Relaxed structures: Ru7Ge2Si5

The amount of Al in Ru7Ge2Si5 was varied, by putting it in place of one Si atom (site 2 of 3) in cells of 28 and 14 atoms. In each cell the atoms and the lattice relaxed.

Ru7Ge2Si5 (P4/mmm), relaxed in PBEsol:
{"group": "P4/mmm", "cell": {"a": 2.933, "c": 20.615}, "sites": [["Ge", "2h", 0.5, 0.5, 0.2148], ["Ru", "1a", 0, 0, 0], ["Ru", "2g", 0, 0, 0.14], ["Ru", "2g", 0, 0, 0.2899], ["Ru", "2g", 0, 0, 0.4298], ["Si", "1d", 0.5, 0.5, 0.5], ["Si", "2h", 0.5, 0.5, 0.0705], ["Si", "2h", 0.5, 0.5, 0.359]]}

Ru7Ge2Si5 (P4/mmm), relaxed in HISS:
{"group": "P4/mmm", "cell": {"a": 2.91, "c": 20.43}, "sites": [["Ge", "2h", 0.5, 0.5, 0.2148], ["Ru", "1a", 0, 0, 0], ["Ru", "2g", 0, 0, 0.1399], ["Ru", "2g", 0, 0, 0.2898], ["Ru", "2g", 0, 0, 0.4298], ["Si", "1d", 0.5, 0.5, 0.5], ["Si", "2h", 0.5, 0.5, 0.0706], ["Si", "2h", 0.5, 0.5, 0.359]]}

Ru7Ge2Si5 (P4/mmm), relaxed in HSE06:
{"group": "P4/mmm", "cell": {"a": 2.925, "c": 20.534}, "sites": [["Ge", "2h", 0.5, 0.5, 0.2148], ["Ru", "1a", 0, 0, 0], ["Ru", "2g", 0, 0, 0.1398], ["Ru", "2g", 0, 0, 0.2899], ["Ru", "2g", 0, 0, 0.4299], ["Si", "1d", 0.5, 0.5, 0.5], ["Si", "2h", 0.5, 0.5, 0.0706], ["Si", "2h", 0.5, 0.5, 0.359]]}

Al substituting for Si (site 2 of 3) in Ru7Ge2Si5 (P4/mmm), 10% Al, relaxed in r2SCAN:
{"group": "I4/mmm", "cell": {"a": 4.155, "c": 41.343}, "sites": [["Al", "2b", 0, 0, 0.5], ["Ge", "4e", 0, 0, 0.1425], ["Ge", "4e", 0, 0, 0.3576], ["Ru", "4d", 0, 0.5, 0.25], ["Ru", "8g", 0, 0.5, 0.0362], ["Ru", "8g", 0, 0.5, 0.1056], ["Ru", "8g", 0, 0.5, 0.1802], ["Si", "2a", 0, 0, 0], ["Si", "4e", 0, 0, 0.0702], ["Si", "4e", 0, 0, 0.2148], ["Si", "4e", 0, 0, 0.2853], ["Si", "4e", 0, 0, 0.4305]]}

Al substituting for Si (site 2 of 3) in Ru7Ge2Si5 (P4/mmm), 10% Al, relaxed in PBEsol:
{"group": "I4/mmm", "cell": {"a": 4.149, "c": 41.263}, "sites": [["Al", "2b", 0, 0, 0.5], ["Ge", "4e", 0, 0, 0.1426], ["Ge", "4e", 0, 0, 0.3575], ["Ru", "4d", 0, 0.5, 0.25], ["Ru", "8g", 0, 0.5, 0.0362], ["Ru", "8g", 0, 0.5, 0.1057], ["Ru", "8g", 0, 0.5, 0.1802], ["Si", "2a", 0, 0, 0], ["Si", "4e", 0, 0, 0.0703], ["Si", "4e", 0, 0, 0.2148], ["Si", "4e", 0, 0, 0.2853], ["Si", "4e", 0, 0, 0.4304]]}

Al substituting for Si (site 2 of 3) in Ru7Ge2Si5 (P4/mmm), 20% Al, relaxed in r2SCAN:
14
Lattice="2.9432 0 0 0 2.9432 0 0 0 20.7115" pbc="T T T"
Ru 0 0 0
Si 1.472 1.472 1.461
Ru 0 0 2.875
Ge 1.472 1.472 4.457
Ru 0 0 5.947
Si 1.472 1.472 7.473
Ru 0 0 8.797
Al 1.472 1.472 10.356
Ru 0 0 11.915
Si 1.472 1.472 13.239
Ru 0 0 14.765
Ge 1.472 1.472 16.254
Ru 0 0 17.837
Si 1.472 1.472 19.25

Al substituting for Si (site 2 of 3) in Ru7Ge2Si5 (P4/mmm), 20% Al, relaxed in PBEsol:
14
Lattice="2.9382 0 0 0 2.9382 0 0 0 20.6681" pbc="T T T"
Ru 0 0 0
Si 1.469 1.469 1.46
Ru 0 0 2.871
Ge 1.469 1.469 4.446
Ru 0 0 5.932
Si 1.469 1.469 7.451
Ru 0 0 8.777
Al 1.469 1.469 10.334
Ru 0 0 11.891
Si 1.469 1.469 13.217
Ru 0 0 14.736
Ge 1.469 1.469 16.222
Ru 0 0 17.797
Si 1.469 1.469 19.208

Al substituting for Si (site 2 of 3) in Ru7Ge2Si5 (P4/mmm), 20% Al, relaxed in HISS:
14
Lattice="2.9196 0 0 0 2.9196 0 0 0 20.4745" pbc="T T T"
Ru 0 0 0
Si 1.46 1.46 1.443
Ru 0 0 2.843
Ge 1.46 1.46 4.401
Ru 0 0 5.869
Si 1.46 1.46 7.387
Ru 0 0 8.689
Al 1.46 1.46 10.237
Ru 0 0 11.786
Si 1.46 1.46 13.088
Ru 0 0 14.606
Ge 1.46 1.46 16.073
Ru 0 0 17.632
Si 1.46 1.46 19.032

Al substituting for Si (site 2 of 3) in Ru7Ge2Si5 (P4/mmm), 20% Al, relaxed in HSE06:
14
Lattice="2.9345 0 0 0 2.9345 0 0 0 20.5737" pbc="T T T"
Ru 0 0 0
Si 1.467 1.467 1.451
Ru 0 0 2.856
Ge 1.467 1.467 4.424
Ru 0 0 5.901
Si 1.467 1.467 7.422
Ru 0 0 8.733
Al 1.467 1.467 10.287
Ru 0 0 11.84
Si 1.467 1.467 13.151
Ru 0 0 14.672
Ge 1.467 1.467 16.149
Ru 0 0 17.717
Si 1.467 1.467 19.123
